Crystal record: MnCdPI (P3m1)

MnCdPI was built from MnZnPI (P3m1; itself made from MnTe by substitution) by replacing Zn by Ni, then replacing Ni by Cd.

Structure relaxed by PBE in the program GPAW. Relaxed separately: the machine-learned potential PET-OMat-S.

Computing times, on virtual CPUs of a shared server
Method | k-points | One run
PBE (GPAW) | 13×13×6 | 1.8 min on 6 CPUs
PET-OMat-S | n/a | under 1 s on 1 CPU
One run is the wall time to compute the 4-atom cell from scratch, at fixed geometry with those k-points, plus any analysis of its bands, orbitals and charges, which differs between methods.

The density of states is a broadened average over interpolated bands, and can be 20% or more from the value at the Fermi level itself. The formation energy's elemental references include the I2 molecule, antiferromagnetic fcc Mn and orthorhombic P. The Fermi velocity is from interpolated bands, which at times puts it 10 to 20% too low. The spins were started parallel, and another order may lie lower.

The crystal is trigonal, P3m1 (No. 156), with a = 3.907 Å, c = 7.183 Å. Its sites are P 1c (2/3, 1/3, 0.797); Mn 1a (0, 0, 0.922); Cd 1a (0, 0, 0.543); I 1b (1/3, 2/3, 0.238).

At 0 K, PET-OMat-S finds no imaginary vibration in a supercell of 16 atoms.

Property | Method and value
Formation energy (eV/atom) | PBE gives −0.061, PET-OMat-S gives −0.080
Spin moment per atom (μB) | PBE gives 0.99
Volume per atom (Å³) | PBE gives 23.74, PET-OMat-S gives 24.07
Bulk modulus (GPa) | PET-OMat-S gives 39
Density of states at E_F (states/eV per atom) | PBE gives 0.49
Mean Fermi velocity (10⁵ m/s) | PBE gives 3.6

It has no band gap in PBE, and the states at the Fermi level are mainly Mn d.